Relaxed structures: TaMoSSe3

The amount of As in strained TaMoSSe3 was varied, by putting it in place of one Se atom (site 2 of 3) in cells of 24 and 12 atoms. In each cell the atoms and the lattice normal to the strained plane relaxed.

TaMoSSe3 (P3m1), under +1% of biaxial strain in the (0001) plane, relaxed in rev-vdW-DF2 (CP2K):
{"group": "P3m1", "cell": {"a": 3.356, "c": 12.896}, "sites": [["Mo", "1a", 0, 0, 0.2461], ["S", "1a", 0, 0, 0.8778], ["Se", "1a", 0, 0, 0.6244], ["Se", "1c", "2/3", "1/3", 0.1162], ["Se", "1c", "2/3", "1/3", 0.3761], ["Ta", "1c", "2/3", "1/3", 0.7594]]}

As substituting for Se (site 2 of 3) in TaMoSSe3 (P3m1), under +1% of biaxial strain in the (0001) plane, 8.33% As, relaxed in PBE+D3(BJ) (VASP):
{"group": "P3m1", "cell": {"a": 6.712, "c": 12.377}, "sites": [["As", "1c", "2/3", "1/3", 0.6104], ["Mo", "1c", "2/3", "1/3", 0.2478], ["Mo", "3d", 0.1667, 0.3333, 0.2486], ["S", "1c", "2/3", "1/3", 0.8844], ["S", "3d", 0.1683, 0.3366, 0.8793], ["Se", "1a", 0, 0, 0.1155], ["Se", "1a", 0, 0, 0.3813], ["Se", "3d", 0.0006, 0.5003, 0.1153], ["Se", "3d", 0.1666, 0.3332, 0.619], ["Se", "3d", 0.5008, 0.0015, 0.3813], ["Ta", "1a", 0, 0, 0.7585], ["Ta", "3d", 0.5051, 0.0101, 0.7572]]}

As substituting for Se (site 2 of 3) in TaMoSSe3 (P3m1), under +1% of biaxial strain in the (0001) plane, 8.33% As, relaxed in rev-vdW-DF2 (CP2K):
{"group": "P3m1", "cell": {"a": 6.712, "c": 12.903}, "sites": [["As", "1c", "2/3", "1/3", 0.6147], ["Mo", "1c", "2/3", "1/3", 0.2464], ["Mo", "3d", 0.1666, 0.3333, 0.2465], ["S", "1c", "2/3", "1/3", 0.8825], ["S", "3d", 0.1685, 0.337, 0.8767], ["Se", "1a", 0, 0, 0.1165], ["Se", "1a", 0, 0, 0.3764], ["Se", "3d", 0.0001, 0.5001, 0.1166], ["Se", "3d", 0.1665, 0.3331, 0.6253], ["Se", "3d", 0.5001, 0.0003, 0.3764], ["Ta", "1a", 0, 0, 0.7597], ["Ta", "3d", 0.5057, 0.0113, 0.7599]]}

As substituting for Se (site 2 of 3) in TaMoSSe3 (P3m1), under +1% of biaxial strain in the (0001) plane, 16.7% As, relaxed in PBE+D3(BJ) (VASP):
12
Lattice="1.678 2.9063 0 -3.3559 0 0 0 0 25.0114" pbc="T T T"
Se 0 1.938 1.438
Mo 0 0 3.088
Se 0 1.938 4.734
As 0 0 7.622
Ta 0 1.938 9.529
S 0 0 11.038
Se 0 1.938 13.968
Mo 0 0 15.612
Se 0 1.938 17.263
Se 0 0 20.266
Ta 0 1.938 21.995
S 0 0 23.516

As substituting for Se (site 2 of 3) in TaMoSSe3 (P3m1), under +1% of biaxial strain in the (0001) plane, 16.7% As, relaxed in rev-vdW-DF2 (CP2K):
12
Lattice="1.678 2.9063 0 -3.3559 0 0 0 0 26.0106" pbc="T T T"
Se 0 1.938 1.476
Mo 0 0 3.153
Se 0 1.938 4.83
As 0 0 8
Ta 0 1.938 9.966
S 0 0 11.478
Se 0 1.938 14.57
Mo 0 0 16.245
Se 0 1.938 17.924
Se 0 0 21.138
Ta 0 1.938 22.879
S 0 0 24.406
